Relaxed structures: Mo3Ru5

In Mo3Ru5, every Mo atom was replaced by Ti, W or Re. Each began in the structure of Mo3Ru5, and the atoms and the lattice relaxed within its symmetry.

Ti3Ru5 (P-6m2), unstable to distortion according to a learned potential, relaxed in PBEsol:
{"group": "P-6m2", "cell": {"a": 2.792, "c": 16.788}, "sites": [["Ru", "1f", "2/3", "1/3", 0.5], ["Ru", "2h", "1/3", "2/3", 0.123], ["Ru", "2h", "1/3", "2/3", 0.3777], ["Ti", "1e", "2/3", "1/3", 0], ["Ti", "2i", "2/3", "1/3", 0.2455]]}

W3Ru5 (P-6m2), relaxed in PBEsol:
{"group": "P-6m2", "cell": {"a": 2.74, "c": 17.524}, "sites": [["Ru", "1f", "2/3", "1/3", 0.5], ["Ru", "2h", "1/3", "2/3", 0.1267], ["Ru", "2h", "1/3", "2/3", 0.3797], ["W", "1e", "2/3", "1/3", 0], ["W", "2i", "2/3", "1/3", 0.2532]]}

Re3Ru5 (P-6m2), relaxed in PBEsol:
{"group": "P-6m2", "cell": {"a": 2.719, "c": 17.216}, "sites": [["Re", "1e", "2/3", "1/3", 0], ["Re", "2i", "2/3", "1/3", 0.2525], ["Ru", "1f", "2/3", "1/3", 0.5], ["Ru", "2h", "1/3", "2/3", 0.1251], ["Ru", "2h", "1/3", "2/3", 0.3756]]}

Ti3Ru5 (P-6m2), held on the lattice of Mo3Ru5, relaxed in r2SCAN:
{"group": "P-6m2", "cell": {"a": 2.741, "c": 17.542}, "sites": [["Ru", "1f", "2/3", "1/3", 0.5], ["Ru", "2h", "1/3", "2/3", 0.1233], ["Ru", "2h", "1/3", "2/3", 0.3797], ["Ti", "1e", "2/3", "1/3", 0], ["Ti", "2i", "2/3", "1/3", 0.2461]]}

Ti3Ru5 (P-6m2), held on the lattice of Mo3Ru5, relaxed in PBEsol:
{"group": "P-6m2", "cell": {"a": 2.727, "c": 17.458}, "sites": [["Ru", "1f", "2/3", "1/3", 0.5], ["Ru", "2h", "1/3", "2/3", 0.1233], ["Ru", "2h", "1/3", "2/3", 0.3798], ["Ti", "1e", "2/3", "1/3", 0], ["Ti", "2i", "2/3", "1/3", 0.2463]]}
